Relaxed structures: BaAgCrTe3

In BaAgCrTe3, the spins of the Cr atoms were started parallel, alternating in sign from one plane of Cr to the next, or absent. Indices refer to the conventional cell of the ordered crystal (P21/m). The atoms, the lattice and the sizes of the moments relaxed in each state.

BaAgCrTe3 (P21/m), spins ferromagnetic, relaxed in r2SCAN:
{"group": "P2_1/m", "cell": {"a": 8.393, "b": 4.357, "c": 10.124, "beta": 106.9}, "sites": [["Ag", "2e", 0.0735, 0.75, 0.089], ["Ba", "2e", 0.2217, 0.75, 0.7751], ["Cr", "2e", 0.3273, 0.25, 0.3508], ["Te", "2e", 0.1149, 0.75, 0.3748], ["Te", "2e", 0.2808, 0.25, 0.0587], ["Te", "2e", 0.4544, 0.25, 0.6316]]}

BaAgCrTe3 (P21/m), spins ferromagnetic, relaxed in PBEsol:
{"group": "P2_1/m", "cell": {"a": 8.077, "b": 4.274, "c": 9.993, "beta": 107.18}, "sites": [["Ag", "2e", 0.0746, 0.75, 0.095], ["Ba", "2e", 0.228, 0.75, 0.7797], ["Cr", "2e", 0.3219, 0.25, 0.3495], ["Te", "2e", 0.1094, 0.75, 0.3797], ["Te", "2e", 0.2864, 0.25, 0.0627], ["Te", "2e", 0.4562, 0.25, 0.6291]]}

BaAgCrTe3 (P21/m), spins alternating (010) planes, relaxed in r2SCAN:
{"group": "P2_1/m", "cell": {"a": 8.411, "b": 4.356, "c": 10.098, "beta": 106.84}, "sites": [["Ag", "2e", 0.0732, 0.25, 0.0891], ["Ba", "2e", 0.2207, 0.25, 0.7738], ["Cr", "2e", 0.3272, 0.75, 0.3495], ["Te", "2e", 0.1163, 0.25, 0.3757], ["Te", "2e", 0.28, 0.75, 0.0586], ["Te", "2e", 0.4539, 0.75, 0.6321]]}

BaAgCrTe3 (P21/m), spins alternating (010) planes, relaxed in PBEsol:
{"group": "P2_1/m", "cell": {"a": 8.085, "b": 4.273, "c": 9.977, "beta": 107.18}, "sites": [["Ag", "2e", 0.0745, 0.25, 0.5954], ["Ba", "2e", 0.2276, 0.25, 0.2788], ["Cr", "2e", 0.3215, 0.75, 0.8478], ["Te", "2e", 0.1105, 0.25, 0.8804], ["Te", "2e", 0.2859, 0.75, 0.5625], ["Te", "2e", 0.4556, 0.75, 0.1287]]}

BaAgCrTe3 (P21/m), no spin, relaxed in r2SCAN:
{"group": "P2_1/m", "cell": {"a": 8.277, "b": 4.224, "c": 10.082, "beta": 107.55}, "sites": [["Ag", "2e", 0.0723, 0.75, 0.0952], ["Ba", "2e", 0.2313, 0.75, 0.7641], ["Cr", "2e", 0.3168, 0.25, 0.3362], ["Te", "2e", 0.1172, 0.75, 0.3748], ["Te", "2e", 0.287, 0.25, 0.063], ["Te", "2e", 0.4626, 0.25, 0.6186]]}

BaAgCrTe3 (P21/m), no spin, relaxed in PBEsol:
{"group": "P2_1/m", "cell": {"a": 7.984, "b": 4.141, "c": 9.97, "beta": 107.67}, "sites": [["Ag", "2e", 0.0724, 0.75, 0.1028], ["Ba", "2e", 0.2354, 0.75, 0.772], ["Cr", "2e", 0.3116, 0.25, 0.3355], ["Te", "2e", 0.1147, 0.75, 0.3825], ["Te", "2e", 0.2909, 0.25, 0.065], ["Te", "2e", 0.4623, 0.25, 0.6166]]}
